Ta3MnRu4C2 (P4/mbm)

The starting structure is that of Ta3Ru5B2 (P4/mbm), with the Ru on one of its sites replaced by Mn, and B replaced by C.

VASP relaxed the atoms and the lattice in PBE, with PBE PAW potentials (C, Mn_pv, Ru_pv, Ta_pv), a 520 eV cutoff, Gaussian smearing of 0.1 eV and 3×3×9 k-points along the computed cell's own vectors. The spins are collinear and spin–orbit coupling is left out, so no moment has an orbital part. An atom's moment is the part within a sphere round it, so the atoms' moments needn't add up to the cell's.

Computing times, on virtual CPUs of a shared Intel Xeon server
Method | k-points | Work | Runs | Total CPU time
PBE (VASP) | 3×3×9 | 1 cell of 20 atoms, relaxed | 6 | 2 h
A total includes any relaxation, mostly from another method's geometry, and further runs for band edges, spin states, other properties or references, whose cells and meshes can differ.

The PBE formation energy is against the pure elements, each relaxed by the same method, and has no fitted corrections. In a test on known compounds, such values lay typically 0.05 eV per atom from measured enthalpies, and over 0.18 in one case of ten. It doesn't show whether the crystal is stable against other compounds.

The crystal is tetragonal, P4/mbm (No. 127), with a = 9.446 Å, c = 2.889 Å. These and the sites are of the conventional cell, and the computed one has 20 atoms.

Element | Site | Position | Spin moment in PBE (μB)
C | 4g | 0.3911, 0.1089, 0 | 0.00
Mn | 2c | 0, 1/2, 1/2 | 0.00
Ru | 8j | 0.2301, 0.0691, 1/2 | 0.00
Ta | 4g | 0.1752, 0.3248, 0 | 0.00
Ta | 2a | 0, 0, 0 | 0.00

Property | Method and value
Net spin moment of the 20-atom cell | PBE gives 0.00 μB
Formation energy | PBE gives −0.163 eV/atom
Volume | PBE gives 12.89 Å³ per atom

In PBE the state given has no atom with a moment of 0.1 μB or more, and no gap or one of under 0.1 eV. Its spins started with sizes of 4 μB on Mn. The crystal was first relaxed from a start with parallel spins, and one other pattern of signs was then tried at that geometry. That ended with much the same moments as the first. An order that wasn't tried may lie lower. The relaxation kept the symmetry of the atoms and their starting spins. Any distortions of under 0.02 Å were then averaged out.